Relaxed structures: In4NP3

One point defect at a time was put into In4NP3: P vacancy (site 1 of 3); P vacancy (site 3 of 3). The perfect cell has 32 atoms. Its lattice was held, and the atoms relaxed.

In4NP3 (P3m1), relaxed in r2SCAN+D4 (our DFT code):
{"group": "P3m1", "cell": {"a": 4.006, "c": 13.156}, "sites": [["In", "1b", "1/3", "2/3", 0.0071], ["In", "1b", "1/3", "2/3", 0.4763], ["In", "1c", "2/3", "1/3", 0.2722], ["In", "1c", "2/3", "1/3", 0.7418], ["N", "1b", "1/3", "2/3", 0.3118], ["P", "1b", "1/3", "2/3", 0.8138], ["P", "1c", "2/3", "1/3", 0.0781], ["P", "1c", "2/3", "1/3", 0.549]]}

In4NP3 (P3m1), relaxed in r2SCAN-L (VASP):
{"group": "P3m1", "cell": {"a": 4.029, "c": 13.229}, "sites": [["In", "1a", 0, 0, 0.2719], ["In", "1a", 0, 0, 0.742], ["In", "1c", "2/3", "1/3", 0.0069], ["In", "1c", "2/3", "1/3", 0.4765], ["N", "1c", "2/3", "1/3", 0.3119], ["P", "1a", 0, 0, 0.0778], ["P", "1a", 0, 0, 0.5491], ["P", "1c", "2/3", "1/3", 0.8137]]}

In4NP3 (P3m1), relaxed in optB88-vdW (CP2K):
{"group": "P3m1", "cell": {"a": 4.074, "c": 13.389}, "sites": [["In", "1b", "1/3", "2/3", 0.0069], ["In", "1b", "1/3", "2/3", 0.4769], ["In", "1c", "2/3", "1/3", 0.2717], ["In", "1c", "2/3", "1/3", 0.7418], ["N", "1b", "1/3", "2/3", 0.3122], ["P", "1b", "1/3", "2/3", 0.8137], ["P", "1c", "2/3", "1/3", 0.0776], ["P", "1c", "2/3", "1/3", 0.5492]]}

A neutral P vacancy (site 1 of 3) in In4NP3 (P3m1), 32-atom cell, relaxed in r2SCAN (our DFT code):
{"group": "P3m1", "cell": {"a": 8.04, "c": 13.193}, "sites": [["In", "1b", "1/3", "2/3", 0.2872], ["In", "1b", "1/3", "2/3", 0.7251], ["In", "1c", "2/3", "1/3", 0.5238], ["In", "1c", "2/3", "1/3", 0.9902], ["In", "3d", 0.1688, 0.3375, 0.9959], ["In", "3d", 0.1712, 0.3423, 0.5206], ["In", "3d", 0.3319, 0.166, 0.2536], ["In", "3d", 0.3347, 0.1673, 0.7272], ["N", "1c", "2/3", "1/3", 0.6881], ["N", "3d", 0.1683, 0.3366, 0.6838], ["P", "1b", "1/3", "2/3", 0.9199], ["P", "1c", "2/3", "1/3", 0.1836], ["P", "3d", 0.1732, 0.3465, 0.1914], ["P", "3d", 0.3296, 0.1648, 0.9233], ["P", "3d", 0.3347, 0.1673, 0.4478]]}

A neutral P vacancy (site 1 of 3) in In4NP3 (P3m1), 32-atom cell, relaxed in PBEsol (our DFT code):
{"group": "P3m1", "cell": {"a": 8.002, "c": 13.138}, "sites": [["In", "1b", "1/3", "2/3", 0.2943], ["In", "1b", "1/3", "2/3", 0.7246], ["In", "1c", "2/3", "1/3", 0.5239], ["In", "1c", "2/3", "1/3", 0.9894], ["In", "3d", 0.1692, 0.3384, 0.997], ["In", "3d", 0.1707, 0.3415, 0.5194], ["In", "3d", 0.3314, 0.1657, 0.2526], ["In", "3d", 0.3342, 0.1671, 0.7268], ["N", "1c", "2/3", "1/3", 0.6887], ["N", "3d", 0.1684, 0.3368, 0.6832], ["P", "1b", "1/3", "2/3", 0.9196], ["P", "1c", "2/3", "1/3", 0.1827], ["P", "3d", 0.1752, 0.3504, 0.1927], ["P", "3d", 0.3285, 0.1643, 0.9234], ["P", "3d", 0.3353, 0.1677, 0.4468]]}

A neutral P vacancy (site 1 of 3) in In4NP3 (P3m1), 32-atom cell, relaxed in r2SCAN+D4 (our DFT code):
{"group": "P3m1", "cell": {"a": 8.012, "c": 13.156}, "sites": [["In", "1b", "1/3", "2/3", 0.2894], ["In", "1b", "1/3", "2/3", 0.7252], ["In", "1c", "2/3", "1/3", 0.5237], ["In", "1c", "2/3", "1/3", 0.9898], ["In", "3d", 0.1689, 0.3378, 0.9963], ["In", "3d", 0.172, 0.344, 0.5202], ["In", "3d", 0.3319, 0.1659, 0.2534], ["In", "3d", 0.3344, 0.1672, 0.727], ["N", "1c", "2/3", "1/3", 0.6883], ["N", "3d", 0.1683, 0.3367, 0.6837], ["P", "1b", "1/3", "2/3", 0.9198], ["P", "1c", "2/3", "1/3", 0.1832], ["P", "3d", 0.1738, 0.3476, 0.1918], ["P", "3d", 0.3292, 0.1646, 0.9231], ["P", "3d", 0.3345, 0.1672, 0.4477]]}

A neutral P vacancy (site 1 of 3) in In4NP3 (P3m1), 32-atom cell, relaxed in r2SCAN-L (VASP):
{"group": "P3m1", "cell": {"a": 8.057, "c": 13.229}, "sites": [["In", "1a", 0, 0, 0.2887], ["In", "1a", 0, 0, 0.7251], ["In", "1b", "1/3", "2/3", 0.5243], ["In", "1b", "1/3", "2/3", 0.9904], ["In", "3d", 0.0013, 0.5007, 0.7277], ["In", "3d", 0.3261, 0.163, 0.5204], ["In", "3d", 0.3288, 0.1644, 0.9958], ["In", "3d", 0.501, 0.0019, 0.2528], ["N", "1b", "1/3", "2/3", 0.6888], ["N", "3d", 0.3304, 0.1652, 0.684], ["P", "1a", 0, 0, 0.9198], ["P", "1b", "1/3", "2/3", 0.1836], ["P", "3d", 0.0019, 0.501, 0.4473], ["P", "3d", 0.3192, 0.1596, 0.1913], ["P", "3d", 0.5019, 0.0037, 0.9236]]}

A neutral P vacancy (site 1 of 3) in In4NP3 (P3m1), 32-atom cell, relaxed in optB88-vdW (CP2K):
{"group": "P3m1", "cell": {"a": 8.148, "c": 13.389}, "sites": [["In", "1a", 0, 0, 0.2946], ["In", "1a", 0, 0, 0.7255], ["In", "1b", "1/3", "2/3", 0.5234], ["In", "1b", "1/3", "2/3", 0.9904], ["In", "3d", 0.0013, 0.5006, 0.7276], ["In", "3d", 0.3261, 0.1631, 0.5193], ["In", "3d", 0.3286, 0.1643, 0.9966], ["In", "3d", 0.5013, 0.0026, 0.2521], ["N", "1b", "1/3", "2/3", 0.6882], ["N", "3d", 0.3296, 0.1648, 0.6831], ["P", "1a", 0, 0, 0.9201], ["P", "1b", "1/3", "2/3", 0.1834], ["P", "3d", 0.0023, 0.5011, 0.4465], ["P", "3d", 0.3164, 0.1582, 0.1921], ["P", "3d", 0.502, 0.0041, 0.9238]]}

A neutral P vacancy (site 3 of 3) in In4NP3 (P3m1), 32-atom cell, relaxed in r2SCAN (our DFT code):
{"group": "P3m1", "cell": {"a": 8.04, "c": 13.193}, "sites": [["In", "1a", 0, 0, 0.2627], ["In", "1a", 0, 0, 0.7106], ["In", "1b", "1/3", "2/3", 0.5248], ["In", "1b", "1/3", "2/3", 0.9896], ["In", "3d", 0.0008, 0.5004, 0.2561], ["In", "3d", 0.0037, 0.5018, 0.7301], ["In", "3d", 0.3036, 0.1518, 0.9917], ["In", "3d", 0.3373, 0.1686, 0.5243], ["N", "1b", "1/3", "2/3", 0.6891], ["N", "3d", 0.331, 0.1655, 0.6905], ["P", "1a", 0, 0, 0.4558], ["P", "1b", "1/3", "2/3", 0.1844], ["P", "3d", 0.0008, 0.5004, 0.4505], ["P", "3d", 0.3305, 0.1653, 0.1861], ["P", "3d", 0.5026, 0.0053, 0.9245]]}

A neutral P vacancy (site 3 of 3) in In4NP3 (P3m1), 32-atom cell, relaxed in PBEsol (our DFT code):
{"group": "P3m1", "cell": {"a": 8.002, "c": 13.138}, "sites": [["In", "1a", 0, 0, 0.2632], ["In", "1a", 0, 0, 0.7103], ["In", "1b", "1/3", "2/3", 0.5249], ["In", "1b", "1/3", "2/3", 0.9892], ["In", "3d", 0.0011, 0.5005, 0.2561], ["In", "3d", 0.0036, 0.5018, 0.7297], ["In", "3d", 0.3027, 0.1514, 0.9918], ["In", "3d", 0.3374, 0.1687, 0.5245], ["N", "1b", "1/3", "2/3", 0.6894], ["N", "3d", 0.3315, 0.1658, 0.6911], ["P", "1a", 0, 0, 0.456], ["P", "1b", "1/3", "2/3", 0.1839], ["P", "3d", 0.0008, 0.5004, 0.4502], ["P", "3d", 0.3303, 0.1651, 0.1859], ["P", "3d", 0.5028, 0.0057, 0.9244]]}

A neutral P vacancy (site 3 of 3) in In4NP3 (P3m1), 32-atom cell, relaxed in r2SCAN+D4 (our DFT code):
{"group": "P3m1", "cell": {"a": 8.012, "c": 13.156}, "sites": [["In", "1b", "1/3", "2/3", 0.263], ["In", "1b", "1/3", "2/3", 0.7119], ["In", "1c", "2/3", "1/3", 0.5247], ["In", "1c", "2/3", "1/3", 0.9895], ["In", "3d", 0.1647, 0.3294, 0.5246], ["In", "3d", 0.1826, 0.3651, 0.9911], ["In", "3d", 0.3339, 0.1669, 0.2559], ["In", "3d", 0.3371, 0.1686, 0.7303], ["N", "1c", "2/3", "1/3", 0.6892], ["N", "3d", 0.1679, 0.3358, 0.691], ["P", "1b", "1/3", "2/3", 0.4558], ["P", "1c", "2/3", "1/3", 0.1843], ["P", "3d", 0.1682, 0.3365, 0.1856], ["P", "3d", 0.3276, 0.1638, 0.9245], ["P", "3d", 0.334, 0.167, 0.4503]]}

A neutral P vacancy (site 3 of 3) in In4NP3 (P3m1), 32-atom cell, relaxed in r2SCAN-L (VASP):
{"group": "P3m1", "cell": {"a": 8.057, "c": 13.229}, "sites": [["In", "1a", 0, 0, 0.2625], ["In", "1a", 0, 0, 0.7125], ["In", "1b", "1/3", "2/3", 0.5247], ["In", "1b", "1/3", "2/3", 0.989], ["In", "3d", 0.0014, 0.5007, 0.256], ["In", "3d", 0.0037, 0.5018, 0.7303], ["In", "3d", 0.3041, 0.1521, 0.9919], ["In", "3d", 0.3371, 0.1685, 0.5241], ["N", "1b", "1/3", "2/3", 0.6892], ["N", "3d", 0.332, 0.166, 0.6906], ["P", "1a", 0, 0, 0.4554], ["P", "1b", "1/3", "2/3", 0.1838], ["P", "3d", 0.0009, 0.5004, 0.4502], ["P", "3d", 0.3308, 0.1654, 0.1862], ["P", "3d", 0.5027, 0.0055, 0.9244]]}

A neutral P vacancy (site 3 of 3) in In4NP3 (P3m1), 32-atom cell, relaxed in optB88-vdW (CP2K):
{"group": "P3m1", "cell": {"a": 8.148, "c": 13.389}, "sites": [["In", "1a", 0, 0, 0.2625], ["In", "1a", 0, 0, 0.7134], ["In", "1b", "1/3", "2/3", 0.5242], ["In", "1b", "1/3", "2/3", 0.9892], ["In", "3d", 0.0011, 0.5006, 0.2558], ["In", "3d", 0.0036, 0.5018, 0.7308], ["In", "3d", 0.3016, 0.1508, 0.9913], ["In", "3d", 0.3367, 0.1684, 0.5238], ["N", "1b", "1/3", "2/3", 0.6888], ["N", "3d", 0.3321, 0.1661, 0.6907], ["P", "1a", 0, 0, 0.4553], ["P", "1b", "1/3", "2/3", 0.1841], ["P", "3d", 0.0007, 0.5003, 0.4502], ["P", "3d", 0.3306, 0.1653, 0.186], ["P", "3d", 0.5028, 0.0056, 0.9249]]}
